Co2PtNi2 (R-3m)

The starting structure is that of Ni (Fm-3m), with 2/5 of the Ni replaced by Co and 1/5 of the Ni replaced by Pt in one ordered arrangement.

Method
VASP relaxed the cell in PBEsol, with PBE PAW potentials (Co, Ni, Pt), a 450 eV cutoff, Gaussian smearing of 0.1 eV. That geometry also served for r2SCAN+rVV10 (VASP). A copy was also relaxed with the machine-learned potential PET-OMat-S.

Computing times, on virtual CPUs of a shared server
Method | k-points | One run
PBEsol (VASP) | 16×16×16 | 4 min on 8 CPUs
r2SCAN+rVV10 (VASP) | 16×16×16 | 11 min on 16 CPUs
PET-OMat-S | n/a | under 1 s on 1 CPU
One run is the wall time to compute the 5-atom cell from scratch, at fixed geometry with those k-points, plus any analysis of its bands, orbitals and charges, which differs between methods.

The density of states is a broadened average over interpolated bands, and can be 20% or more from the value at the Fermi level itself. Bulk Co2PtNi2 was computed with parallel spins. At its relaxed geometry under PBEsol, one antiparallel start ends about 145 meV per magnetic atom higher, and no other order was tried.

Structure
The crystal is trigonal (R-3m). Its primitive cell in JSON:
{"lattice_angstrom": [[-1.2855, -2.2265, 0.0], [1.2855, -2.2265, 0.0], [0.0, 1.4844, 10.1788]], "species": ["Co", "Co", "Ni", "Ni", "Pt"], "fractional": [[0.5953, 0.5953, 0.7858], [0.4047, 0.4047, 0.2142], [0.1991, 0.1991, 0.5973], [0.8009, 0.8009, 0.4027], [0.0, 0.0, 0.0]]}

Stability
At 0 K, PET-OMat-S finds no imaginary vibration in a supercell of 80 atoms. In PBEsol it is unstable against its elements.

Properties
Property | PBEsol | PET-OMat-S | r2SCAN+rVV10
Formation energy (eV/atom) | 0.058 | 0.040 | n/a
Spin moment per atom (μB) | 1.02 | n/a | 1.09
Volume per atom (Å³) | 11.65 | 12.10 | n/a
Bulk modulus (GPa) | n/a | 194 | n/a
Density of states at E_F (states/eV per atom) | 1.23 | n/a | 1.03

It has no band gap in PBEsol, and the states at the Fermi level are mainly Co d and Ni d.